Relaxed structures: YAgSSe

Films of YAgSSe were cut with (0001) or (10-11) faces. Each has the bulk's composition, and bare surfaces. Indices refer to the conventional cell of the ordered crystal (R-3m). The in-plane lattice was held at the bulk's, and all atoms relaxed.

YAgSSe (R-3m), relaxed in r2SCAN+D3(BJ) (our DFT code):
{"group": "R-3m", "cell": {"a": 4.374, "c": 33.183}, "sites": [["Ag", "6c", 0, 0, 0.1905], ["S", "6c", 0, 0, 0.303], ["Se", "6c", 0, 0, 0.1087], ["Y", "6c", 0, 0, 0.3884]]}

YAgSSe (R-3m), relaxed in HSE06 (our DFT code):
{"group": "R-3m", "cell": {"a": 4.412, "c": 33.197}, "sites": [["Ag", "6c", 0, 0, 0.1916], ["S", "6c", 0, 0, 0.3029], ["Se", "6c", 0, 0, 0.1086], ["Y", "6c", 0, 0, 0.3878]]}

YAgSSe (R-3m), relaxed in LDA (CP2K):
{"group": "R-3m", "cell": {"a": 4.306, "c": 32.42}, "sites": [["Ag", "6c", 0, 0, 0.1913], ["S", "6c", 0, 0, 0.3034], ["Se", "6c", 0, 0, 0.1087], ["Y", "6c", 0, 0, 0.3889]]}

The (0001) surface of YAgSSe (R-3m), 10.9 Å film, relaxed in r2SCAN (our DFT code):
8
Lattice="4.4017 0 0 -2.2009 3.812 0 0 0 21.9231" pbc="T T F"
S 2.201 1.271 6.292
Y 0 2.541 7.259
Se 0 0 9.025
Ag 2.201 1.271 10.172
Ag 0 0 11.751
Se 2.201 1.271 12.898
Y 0 2.541 14.664
S 0 0 15.631

The (0001) surface of YAgSSe (R-3m), 10.9 Å film, relaxed in PBEsol (our DFT code):
8
Lattice="4.3523 0 0 -2.1762 3.7692 0 0 0 21.9231" pbc="T T F"
S 2.176 1.256 6.39
Y 0 2.513 7.361
Se 0 0 9.082
Ag 2.176 1.256 10.149
Ag 0 0 11.774
Se 2.176 1.256 12.841
Y 0 2.513 14.562
S 0 0 15.533

The (0001) surface of YAgSSe (R-3m), 10.9 Å film, relaxed in r2SCAN+D3(BJ) (our DFT code):
8
Lattice="4.374 0 0 -2.187 3.788 0 0 0 21.9231" pbc="T T F"
S 2.187 1.263 6.293
Y 0 2.525 7.273
Se 0 0 9.032
Ag 2.187 1.263 10.174
Ag 0 0 11.749
Se 2.187 1.263 12.891
Y 0 2.525 14.65
S 0 0 15.63

The (0001) surface of YAgSSe (R-3m), 10.9 Å film, relaxed in HSE06 (our DFT code):
8
Lattice="4.4149 0 0 -2.2074 3.8234 0 0 0 21.9231" pbc="T T F"
S 2.207 1.274 6.328
Y 0 2.549 7.275
Se 0 0 9.039
Ag 2.207 1.274 10.131
Ag 0 0 11.792
Se 2.207 1.274 12.884
Y 0 2.549 14.648
S 0 0 15.595

The (0001) surface of YAgSSe (R-3m), 10.9 Å film, relaxed in LDA (CP2K):
8
Lattice="4.3055 0 0 -2.1527 3.7287 0 0 0 21.9231" pbc="T T F"
S 2.153 1.243 6.42
Y 0 2.486 7.393
Se 0 0 9.089
Ag 2.153 1.243 10.157
Ag 0 0 11.766
Se 2.153 1.243 12.834
Y 0 2.486 14.53
S 0 0 15.503

The (10-11) surface of YAgSSe (R-3m), 11.2 Å film, relaxed in r2SCAN (our DFT code):
24
Lattice="11.4162 0.0218 0 -0.8568 4.3175 0 0 0 23.4014" pbc="T T F"
S 10.418 4.311 6.295
Y 8.029 3.837 6.82
Se 6.734 1.336 7.092
Se 2.364 2.713 7.936
Ag 4.188 0.831 8.068
Y 0.778 0.154 8.692
Ag 5.464 3.328 8.77
S 8.627 3.956 9.28
S -0.275 2.189 10.275
Ag 3.25 2.889 10.434
Y 8.321 1.651 10.647
Se 5.925 3.42 11.382
Se 2.903 0.576 12.019
Y 0.508 2.345 12.754
Ag 5.579 1.107 12.968
S 9.103 1.806 13.126
S 0.202 0.04 14.121
Ag 3.365 0.668 14.632
Y 8.05 3.841 14.71
Ag 4.64 3.165 15.333
Se 6.465 1.283 15.465
Se 2.095 2.659 16.309
Y 0.8 0.159 16.582
S 8.97 4.024 17.106

The (10-11) surface of YAgSSe (R-3m), 11.2 Å film, relaxed in PBEsol (our DFT code):
24
Lattice="11.1818 0.0005 0 -0.8472 4.2691 0 0 0 23.4014" pbc="T T F"
S 10.234 4.25 6.394
Y 7.872 3.781 6.959
Se 6.588 1.307 7.341
Se 2.325 2.68 7.869
Ag 4.038 0.801 8.371
Y 0.817 0.162 8.779
Ag 5.356 3.281 8.87
S 8.492 3.904 9.382
S -0.258 2.167 10.302
Ag 3.056 2.825 10.402
Y 8.091 1.606 10.648
Se 5.74 3.358 11.454
Se 2.899 0.575 11.947
Y 0.549 2.327 12.753
Ag 5.584 1.108 13
S 8.898 1.766 13.099
S 0.148 0.029 14.019
Ag 3.284 0.652 14.531
Y 7.823 3.771 14.622
Ag 4.602 3.132 15.03
Se 6.315 1.253 15.532
Se 2.052 2.626 16.061
Y 0.768 0.152 16.443
S 8.74 3.953 17.008

The (10-11) surface of YAgSSe (R-3m), 11.2 Å film, relaxed in r2SCAN+D3(BJ) (our DFT code):
24
Lattice="11.3463 0.0221 0 -0.8514 4.2903 0 0 0 23.4014" pbc="T T F"
S 10.36 4.286 6.299
Y 7.973 3.812 6.812
Se 6.667 1.323 7.105
Se 2.333 2.693 7.923
Ag 4.16 0.826 8.228
Y 0.777 0.154 8.697
Ag 5.495 3.32 8.809
S 8.55 3.926 9.276
S -0.285 2.173 10.278
Ag 3.242 2.873 10.41
Y 8.261 1.639 10.66
Se 5.882 3.397 11.426
Se 2.893 0.574 11.976
Y 0.514 2.332 12.741
Ag 5.532 1.098 12.991
S 9.059 1.798 13.123
S 0.225 0.045 14.125
Ag 3.28 0.651 14.592
Y 7.997 3.817 14.705
Ag 4.615 3.145 15.173
Se 6.441 1.278 15.479
Se 2.107 2.648 16.296
Y 0.801 0.159 16.59
S 8.909 3.998 17.102

The (10-11) surface of YAgSSe (R-3m), 11.2 Å film, relaxed in LDA (CP2K):
24
Lattice="11.0934 0.0068 0 -0.8381 4.2231 0 0 0 23.4014" pbc="T T F"
S 10.153 4.21 6.472
Y 7.814 3.746 7.059
Se 6.548 1.3 7.457
Se 2.29 2.649 7.839
Ag 3.952 0.784 8.503
Y 0.828 0.164 8.827
Ag 5.278 3.242 8.89
S 8.461 3.874 9.448
S -0.23 2.149 10.33
Ag 2.975 2.785 10.404
Y 7.999 1.587 10.646
Se 5.676 3.321 11.455
Se 2.898 0.575 11.947
Y 0.575 2.309 12.755
Ag 5.599 1.111 12.997
S 8.803 1.747 13.071
S 0.113 0.022 13.954
Ag 3.296 0.654 14.511
Y 7.746 3.732 14.574
Ag 4.621 3.112 14.899
Se 6.284 1.247 15.562
Se 2.025 2.597 15.944
Y 0.759 0.151 16.342
S 8.676 3.916 16.93
